Relaxed structures: V3W2

In V3W2, a fraction x of the W atoms was replaced by Mo. Every composition used one cell of 10 atoms with 4 of these sites, and the atoms and the lattice relaxed.

V3W2 (Fmmm), relaxed in r2SCAN (our DFT code):
{"group": "Fmmm", "cell": {"a": 4.33, "b": 4.337, "c": 15.129}, "sites": [["V", "4a", 0, 0, 0], ["V", "8i", 0, 0, 0.2008], ["W", "8i", 0, 0, 0.3984]]}

V3W2 (Fmmm), relaxed in PBEsol (our DFT code):
{"group": "Fmmm", "cell": {"a": 4.295, "b": 4.304, "c": 15.081}, "sites": [["V", "4b", 0, 0, 0.5], ["V", "8i", 0, 0, 0.2989], ["W", "8i", 0, 0, 0.1015]]}

V3W2 (started in Fmmm), relaxed in GAM (VASP):
{"group": "I4/mmm", "cell": {"a": 3.07, "c": 15.246}, "sites": [["V", "2a", 0, 0, 0], ["V", "4e", 0, 0, 0.2015], ["W", "4e", 0, 0, 0.3989]]}

V3W2 (Fmmm), relaxed in r2SCAN+SOC (our DFT code):
{"group": "Fmmm", "cell": {"a": 4.327, "b": 4.328, "c": 15.163}, "sites": [["V", "4b", 0, 0, 0.5], ["V", "8i", 0, 0, 0.2991], ["W", "8i", 0, 0, 0.1014]]}

V3W2 (Fmmm), relaxed in HSE06 (our DFT code):
{"group": "Fmmm", "cell": {"a": 4.332, "b": 4.338, "c": 14.952}, "sites": [["V", "4b", 0, 0, 0.5], ["V", "8i", 0, 0, 0.2987], ["W", "8i", 0, 0, 0.1017]]}

V3W2 (Fmmm), relaxed in HSEsol (our DFT code):
{"group": "Fmmm", "cell": {"a": 4.298, "b": 4.305, "c": 14.863}, "sites": [["V", "4a", 0, 0, 0], ["V", "8i", 0, 0, 0.2014], ["W", "8i", 0, 0, 0.3983]]}

V6MoW3 (Amm2), relaxed in HSEsol (our DFT code):
{"group": "Amm2", "cell": {"a": 4.284, "b": 4.296, "c": 14.891}, "sites": [["Mo", "2a", 0, 0, 0.3984], ["V", "2a", 0, 0, 0.2007], ["V", "2a", 0, 0, 0.7992], ["V", "2a", 0, 0, 0.9993], ["V", "2b", 0.5, 0, 0.2989], ["V", "2b", 0.5, 0, 0.4997], ["V", "2b", 0.5, 0, 0.7019], ["W", "2a", 0, 0, 0.6023], ["W", "2b", 0.5, 0, 0.1012], ["W", "2b", 0.5, 0, 0.8984]]}

V3MoW (Cmcm), relaxed in PBEsol (our DFT code):
{"group": "Cmcm", "cell": {"a": 4.291, "b": 15.067, "c": 4.291}, "sites": [["Mo", "4c", 0, 0.1488, 0.25], ["V", "4c", 0, 0.0497, 0.75], ["V", "4c", 0, 0.2502, 0.75], ["V", "4c", 0, 0.4509, 0.75], ["W", "4c", 0, 0.3518, 0.25]]}

V3MoW (Cmcm), relaxed in GAM (VASP):
{"group": "Cmcm", "cell": {"a": 4.344, "b": 15.214, "c": 4.342}, "sites": [["Mo", "4c", 0, 0.1492, 0.25], ["V", "4c", 0, 0.0497, 0.75], ["V", "4c", 0, 0.2501, 0.75], ["V", "4c", 0, 0.4514, 0.75], ["W", "4c", 0, 0.3518, 0.25]]}

V3MoW (Cmcm), relaxed in r2SCAN+SOC (our DFT code):
{"group": "Cmcm", "cell": {"a": 4.323, "b": 15.139, "c": 4.322}, "sites": [["Mo", "4c", 0, 0.1489, 0.25], ["V", "4c", 0, 0.0501, 0.75], ["V", "4c", 0, 0.2502, 0.75], ["V", "4c", 0, 0.4508, 0.75], ["W", "4c", 0, 0.352, 0.25]]}

V3MoW (Cmcm), relaxed in HSE06 (our DFT code):
{"group": "Cmcm", "cell": {"a": 4.334, "b": 14.99, "c": 4.297}, "sites": [["Mo", "4c", 0, 0.1489, 0.25], ["V", "4c", 0, 0.05, 0.75], ["V", "4c", 0, 0.2503, 0.75], ["V", "4c", 0, 0.4512, 0.75], ["W", "4c", 0, 0.3523, 0.25]]}

V3MoW (Cmcm), relaxed in HSEsol (our DFT code):
{"group": "Cmcm", "cell": {"a": 4.353, "b": 14.916, "c": 4.209}, "sites": [["Mo", "4c", 0, 0.149, 0.25], ["V", "4c", 0, 0.0498, 0.75], ["V", "4c", 0, 0.2501, 0.75], ["V", "4c", 0, 0.4514, 0.75], ["W", "4c", 0, 0.3521, 0.25]]}

V6Mo3W (Amm2), relaxed in PBEsol (our DFT code):
{"group": "Amm2", "cell": {"a": 4.288, "b": 4.28, "c": 15.066}, "sites": [["Mo", "2a", 0, 0, 0.6011], ["Mo", "2b", 0.5, 0, 0.1018], ["Mo", "2b", 0.5, 0, 0.8984], ["V", "2a", 0, 0, 0.0005], ["V", "2a", 0, 0, 0.2007], ["V", "2a", 0, 0, 0.7993], ["V", "2b", 0.5, 0, 0.2996], ["V", "2b", 0.5, 0, 0.5003], ["V", "2b", 0.5, 0, 0.6998], ["W", "2a", 0, 0, 0.3986]]}

V6Mo3W (Amm2), relaxed in HSEsol (our DFT code):
{"group": "Amm2", "cell": {"a": 4.192, "b": 4.347, "c": 14.937}, "sites": [["Mo", "2a", 0, 0, 0.3991], ["Mo", "2b", 0.5, 0, 0.1016], ["Mo", "2b", 0.5, 0, 0.898], ["V", "2a", 0, 0, 0.2007], ["V", "2a", 0, 0, 0.7991], ["V", "2a", 0, 0, 0.9994], ["V", "2b", 0.5, 0, 0.3004], ["V", "2b", 0.5, 0, 0.4995], ["V", "2b", 0.5, 0, 0.7006], ["W", "2a", 0, 0, 0.6015]]}

V3Mo2 (Fmmm), relaxed in GAM (VASP):
{"group": "Fmmm", "cell": {"a": 4.334, "b": 4.343, "c": 15.219}, "sites": [["Mo", "8i", 0, 0, 0.3985], ["V", "4a", 0, 0, 0], ["V", "8i", 0, 0, 0.2002]]}

V3Mo2 (Fmmm), relaxed in r2SCAN+SOC (our DFT code):
{"group": "Fmmm", "cell": {"a": 4.309, "b": 4.319, "c": 15.132}, "sites": [["Mo", "8i", 0, 0, 0.3984], ["V", "4a", 0, 0, 0], ["V", "8i", 0, 0, 0.1997]]}

V3Mo2 (Fmmm), relaxed in HSEsol (our DFT code):
{"group": "Fmmm", "cell": {"a": 4.254, "b": 4.264, "c": 14.943}, "sites": [["Mo", "8i", 0, 0, 0.3985], ["V", "4a", 0, 0, 0], ["V", "8i", 0, 0, 0.2002]]}
